Relaxed structures: WSTe

One point defect at a time was put into WSTe: S vacancy; Te vacancy; Te-on-W antisite (next to 6 S). The perfect cell has 24 atoms. Its lattice was held, and the atoms relaxed.

A neutral Te-on-W antisite (next to 6 S) in WSTe (P-6m2), 24-atom cell, relaxed in PBE+D3(BJ) (VASP):
{"group": "P-6m2", "cell": {"a": 6.625, "c": 12.97}, "sites": [["S", "2h", "1/3", "2/3", 0.1153], ["S", "6n", 0.3564, 0.1782, 0.1217], ["Te", "1a", 0, 0, 0], ["Te", "2g", 0, 0, 0.3521], ["Te", "6n", 0.0002, 0.5001, 0.3525], ["W", "1d", "1/3", "2/3", 0.5], ["W", "3j", 0.502, 0.004, 0], ["W", "3k", 0.3329, 0.1664, 0.5]]}
